Computed properties of SnPb4Si3 (Amm2)

SnPb4Si3 was derived from Ge5Si3 (Amm2; itself made from Ge by substitution) by replacing Ge by Sn, then replacing 80% of the Sn by Pb in an ordered pattern.

Method
The geometry is from r2SCAN (500 eV cutoff) under symmetry constraints. Values from the hybrid HSE06 and the machine-learned potential MACE-MPA-0 follow a separate relaxation.

Computing times, on virtual CPUs of a shared AMD EPYC server
Method | k-points | One run
r2SCAN | 9×6×6 | 2.3 min on 1 CPU
HSE06 | 9×6×6 | 75 s on 12 CPUs
MACE-MPA-0 | n/a | under 1 s on 1 CPU
One run is the wall time to compute the 8-atom cell from scratch, at fixed geometry with those k-points, plus any analysis of its bands, orbitals and charges, which differs between methods.

A machine-learned potential finds that this structure, once disturbed, distorts and gains at least 7 meV per atom. HSE06 tends to make a metal's bands too wide and its moments too large, so a GGA is often nearer to measurement. The density of states is a broadened average over interpolated bands, and can be 20% or more from the value at the Fermi level itself.

Properties
Formation energy (eV/atom): r2SCAN gives 0.338, HSE06 gives 0.386, MACE-MPA-0 gives 0.321
Volume per atom (Å³): r2SCAN gives 31.78, HSE06 gives 31.58, MACE-MPA-0 gives 32.09
Bulk modulus (GPa): MACE-MPA-0 gives 36
Density of states within 0.4 eV of E_F (states/eV per atom): r2SCAN gives 0.37, HSE06 gives 0.33

It has no band gap in r2SCAN, and the states at the Fermi level are mainly Pb p and Si p. It has none in HSE06 either. r2SCAN+SOC in a DFT program has no result, as it relaxes the crystal to another structure.

Stability
At 0 K, r2SCAN finds a vibration that is very soft or unstable. In r2SCAN it is unstable against its elements.

Structure
{"space_group": "Amm2 (No. 38)", "abc_angstrom": [4.571, 8.096, 13.739], "angles": [90, 90, 90], "sites": [["Si", "2a", 0, 0, 0.9698], ["Si", "4d", 0, 0.2555, 0.3811], ["Pb", "2b", 0.5, 0, 0.0823], ["Pb", "4e", 0.5, 0.218, 0.2728], ["Pb", "2a", 0, 0, 0.5058], ["Sn", "2b", 0.5, 0, 0.6343]]}